Relaxed structures: CoPdSi

In CoPdSi, one Si atom in 8 was replaced by Al, Ga or Ge. All runs used one cell of 24 atoms, in which the atoms and the lattice relaxed.

CoPdSi (P4/nmm), relaxed in r2SCAN+rVV10:
{"group": "P4/nmm", "origin": 2, "cell": {"a": 3.532, "c": 5.973}, "sites": [["Co", "2a", 0.25, 0.75, 0], ["Pd", "2c", 0.25, 0.25, 0.3688], ["Si", "2c", 0.25, 0.25, 0.7681]]}

Al substituting for Si in CoPdSi (P4/nmm), 1 in 8, spin-polarized, relaxed in r2SCAN:
{"group": "I4mm", "cell": {"a": 7.028, "c": 12.318}, "sites": [["Al", "2a", 0, 0, 0.3681], ["Co", "8d", 0, 0.2477, 0.5034], ["Co", "8d", 0, 0.2556, 0.9998], ["Pd", "2a", 0, 0, 0.1732], ["Pd", "2a", 0, 0, 0.6849], ["Pd", "4b", 0, 0.5, 0.1853], ["Pd", "8c", 0.2471, 0.2471, 0.8156], ["Si", "2a", 0, 0, 0.8857], ["Si", "4b", 0, 0.5, 0.3803], ["Si", "8c", 0.248, 0.248, 0.1204]]}

Al substituting for Si in CoPdSi (P4/nmm), 1 in 8, spin-polarized, relaxed in PBEsol:
{"group": "I4mm", "cell": {"a": 7.016, "c": 12.137}, "sites": [["Al", "2a", 0, 0, 0.373], ["Co", "8d", 0, 0.2504, 0.5028], ["Co", "8d", 0, 0.2512, 0.9999], ["Pd", "2a", 0, 0, 0.1746], ["Pd", "2a", 0, 0, 0.6834], ["Pd", "4b", 0, 0.5, 0.1856], ["Pd", "8c", 0.2469, 0.2469, 0.8158], ["Si", "2a", 0, 0, 0.8833], ["Si", "4b", 0, 0.5, 0.3832], ["Si", "8c", 0.2492, 0.2492, 0.1185]]}

Al substituting for Si in CoPdSi (P4/nmm), 1 in 8, spin-polarized, relaxed in r2SCAN+rVV10:
{"group": "I4mm", "cell": {"a": 7.002, "c": 12.296}, "sites": [["Al", "2a", 0, 0, 0.3675], ["Co", "8d", 0, 0.247, 0.5032], ["Co", "8d", 0, 0.2556, 0.9998], ["Pd", "2a", 0, 0, 0.1732], ["Pd", "2a", 0, 0, 0.685], ["Pd", "4b", 0, 0.5, 0.1853], ["Pd", "8c", 0.2469, 0.2469, 0.8157], ["Si", "2a", 0, 0, 0.8857], ["Si", "4b", 0, 0.5, 0.3803], ["Si", "8c", 0.248, 0.248, 0.1206]]}

Ga substituting for Si in CoPdSi (P4/nmm), 1 in 8, spin-polarized, relaxed in r2SCAN:
{"group": "I4mm", "cell": {"a": 7.035, "c": 12.353}, "sites": [["Co", "8d", 0, 0.2397, 0.5016], ["Co", "8d", 0, 0.2551, 0.0009], ["Ga", "2a", 0, 0, 0.3612], ["Pd", "2a", 0, 0, 0.1696], ["Pd", "2a", 0, 0, 0.6866], ["Pd", "4b", 0, 0.5, 0.1864], ["Pd", "8c", 0.2441, 0.2441, 0.8157], ["Si", "2a", 0, 0, 0.8875], ["Si", "4b", 0, 0.5, 0.3833], ["Si", "8c", 0.2461, 0.2461, 0.1208]]}

Ga substituting for Si in CoPdSi (P4/nmm), 1 in 8, spin-polarized, relaxed in PBEsol:
{"group": "I4mm", "cell": {"a": 7.018, "c": 12.146}, "sites": [["Co", "8d", 0, 0.251, 0.5031], ["Co", "8d", 0, 0.2512, 0.9999], ["Ga", "2a", 0, 0, 0.3741], ["Pd", "2a", 0, 0, 0.174], ["Pd", "2a", 0, 0, 0.6834], ["Pd", "4b", 0, 0.5, 0.1853], ["Pd", "8c", 0.2452, 0.2452, 0.8155], ["Si", "2a", 0, 0, 0.8832], ["Si", "4b", 0, 0.5, 0.383], ["Si", "8c", 0.2492, 0.2492, 0.1186]]}

Ga substituting for Si in CoPdSi (P4/nmm), 1 in 8, spin-polarized, relaxed in r2SCAN+rVV10:
{"group": "I4mm", "cell": {"a": 7.008, "c": 12.329}, "sites": [["Co", "8d", 0, 0.2398, 0.5014], ["Co", "8d", 0, 0.2551, 0.0009], ["Ga", "2a", 0, 0, 0.3611], ["Pd", "2a", 0, 0, 0.1698], ["Pd", "2a", 0, 0, 0.6866], ["Pd", "4b", 0, 0.5, 0.1863], ["Pd", "8c", 0.2442, 0.2442, 0.8158], ["Si", "2a", 0, 0, 0.8873], ["Si", "4b", 0, 0.5, 0.383], ["Si", "8c", 0.2464, 0.2464, 0.121]]}

Ge substituting for Si in CoPdSi (P4/nmm), 1 in 8, relaxed in r2SCAN:
{"group": "I4mm", "cell": {"a": 7.107, "c": 12.015}, "sites": [["Co", "8d", 0, 0.2501, 0.0002], ["Co", "8d", 0, 0.2525, 0.502], ["Ge", "2a", 0, 0, 0.3816], ["Pd", "2a", 0, 0, 0.179], ["Pd", "2a", 0, 0, 0.6836], ["Pd", "4b", 0, 0.5, 0.1852], ["Pd", "8c", 0.2448, 0.2448, 0.8147], ["Si", "2a", 0, 0, 0.8848], ["Si", "4b", 0, 0.5, 0.3848], ["Si", "8c", 0.2498, 0.2498, 0.1158]]}

Ge substituting for Si in CoPdSi (P4/nmm), 1 in 8, relaxed in PBEsol:
{"group": "I4mm", "cell": {"a": 7.038, "c": 12.078}, "sites": [["Co", "8d", 0, 0.25, 0.0001], ["Co", "8d", 0, 0.2525, 0.502], ["Ge", "2a", 0, 0, 0.3801], ["Pd", "2a", 0, 0, 0.1792], ["Pd", "2a", 0, 0, 0.6835], ["Pd", "4b", 0, 0.5, 0.1848], ["Pd", "8c", 0.2452, 0.2452, 0.815], ["Si", "2a", 0, 0, 0.8831], ["Si", "4b", 0, 0.5, 0.383], ["Si", "8c", 0.2498, 0.2498, 0.1175]]}

Ge substituting for Si in CoPdSi (P4/nmm), 1 in 8, relaxed in r2SCAN+rVV10:
{"group": "I4mm", "cell": {"a": 7.078, "c": 12.003}, "sites": [["Co", "8d", 0, 0.2501, 0.0002], ["Co", "8d", 0, 0.2525, 0.502], ["Ge", "2a", 0, 0, 0.3812], ["Pd", "2a", 0, 0, 0.1791], ["Pd", "2a", 0, 0, 0.6835], ["Pd", "4b", 0, 0.5, 0.185], ["Pd", "8c", 0.245, 0.245, 0.8149], ["Si", "2a", 0, 0, 0.8845], ["Si", "4b", 0, 0.5, 0.3844], ["Si", "8c", 0.2498, 0.2498, 0.1162]]}
